Crystal record: LiMg6FeO8 (P4/mmm)

The starting structure is Materials Project mp-1032467.

VASP relaxed the atoms and the lattice in PBE+U, with PBE PAW potentials (Li_sv, O, Mg, Fe_pv), a 520 eV cutoff, Gaussian smearing of 0.05 eV, U = 5.3 eV on Fe d and 6×6×3 k-points along the computed cell's own vectors. r2SCAN was run once at that geometry, with no U, from the same starting spins. The spins are collinear and spin–orbit coupling is left out, so no moment has an orbital part. An atom's moment is the part within a sphere round it, so the atoms' moments needn't add up to the cell's. In a test, such moments on V to Ni lay typically 0.2 to 0.4 μB from measured ordered moments.

Computing times, on virtual CPUs of a shared server
Method | k-points | Work | Runs | Total CPU time
PBE+U (VASP) | 6×6×3 | 1 cell of 16 atoms, relaxed | 2 | 4.7 min
r2SCAN (VASP) | 6×6×3 | 1 cell of 16 atoms, fixed geometry | 1 | 7.8 min
A total includes any relaxation, mostly from another method's geometry, and further runs for band edges, spin states, other properties or references, whose cells and meshes can differ.

The PBE+U formation energy is against the pure elements, each relaxed by the same method but with no U on Fe. It includes the fitted corrections of Wang et al. (2021) that the Materials Project uses: −0.687 eV for each O and −2.256 eV for each Fe. In a test on known compounds, such values lay typically 0.05 eV per atom from measured enthalpies, and over 0.18 in one case of ten. It doesn't show whether the crystal is stable against other compounds.

The crystal is tetragonal, P4/mmm (No. 123), with a = 4.205 Å, c = 8.541 Å. These and the sites are of the conventional cell, and the computed one has 16 atoms.

Element | Site | Position | Spin moment in PBE+U (μB) | Spin moment in r2SCAN (μB)
Li | 1c | 1/2, 1/2, 0 | 0.00 | 0.00
O | 2g | 0, 0, 0.2411 | 0.09 | 0.11
O | 2h | 1/2, 1/2, 0.2568 | 0.00 | 0.00
O | 2f | 0, 1/2, 0 | 0.18 | 0.23
O | 2e | 0, 1/2, 1/2 | 0.01 | 0.01
Mg | 1b | 0, 0, 1/2 | 0.00 | 0.00
Mg | 1d | 1/2, 1/2, 1/2 | 0.00 | 0.00
Mg | 4i | 0, 1/2, 0.2472 | 0.00 | 0.00
Fe | 1a | 0, 0, 0 | 4.32 | 4.15

Net spin moment of the 16-atom cell: PBE+U gives 5.00 μB, r2SCAN gives 4.99 μB
Formation energy: PBE+U gives −2.771 eV/atom
Volume: PBE+U gives 9.44 Å³ per atom

In PBE+U the state given has parallel spins, and a gap at the computed k-points. Its spins started with sizes of 5 μB on Fe. The crystal was relaxed from a start with parallel spins. No other order was tried, so the true one is left open. The relaxation kept the symmetry of the atoms and their starting spins. Any distortions of under 0.02 Å were then averaged out.